Relaxed structures: BaSrTi2O6

In BaSrTi2O6, every Sr atom was replaced by Ca or Pb. Each began in the structure of BaSrTi2O6, and the atoms and the lattice relaxed within its symmetry.

BaPbTi2O6 (P4/mmm), unstable to distortion according to a learned potential, relaxed in PBE (VASP):
{"group": "P4/mmm", "cell": {"a": 5.658, "c": 4.002}, "sites": [["Ba", "1a", 0, 0, 0], ["O", "2f", 0, 0.5, 0], ["O", "4k", 0.2514, 0.2514, 0.5], ["Pb", "1c", 0.5, 0.5, 0], ["Ti", "2e", 0, 0.5, 0.5]]}

BaCaTi2O6 (P4/mmm), held on the lattice of BaSrTi2O6, relaxed in PBE (VASP):
{"group": "P4/mmm", "cell": {"a": 5.643, "c": 3.984}, "sites": [["Ba", "1a", 0, 0, 0], ["Ca", "1c", 0.5, 0.5, 0], ["O", "2f", 0, 0.5, 0], ["O", "4k", 0.256, 0.256, 0.5], ["Ti", "2e", 0, 0.5, 0.5]]}
